Relaxed structures: ZnBi2O6

In ZnBi2O6, every Zn atom was replaced by Ca, Cd or Hg. Each began in the structure of ZnBi2O6, and the atoms and the lattice relaxed within its symmetry.

HgBi2O6 (P42/mnm), relaxed in PBE (Quantum ESPRESSO):
{"group": "P4_2/mnm", "cell": {"a": 5.051, "c": 10.527}, "sites": [["Bi", "4e", 0, 0, 0.3322], ["Hg", "2a", 0, 0, 0], ["O", "4f", 0.1863, 0.8137, 0.5], ["O", "8j", 0.1985, 0.8015, 0.1749]]}

CdBi2O6 (P42/mnm), held on the lattice of ZnBi2O6, relaxed in PBE (Quantum ESPRESSO):
{"group": "P4_2/mnm", "cell": {"a": 4.939, "c": 9.948}, "sites": [["Bi", "4e", 0, 0, 0.3326], ["Cd", "2a", 0, 0, 0], ["O", "4f", 0.1886, 0.8114, 0.5], ["O", "8j", 0.1995, 0.8005, 0.1733]]}
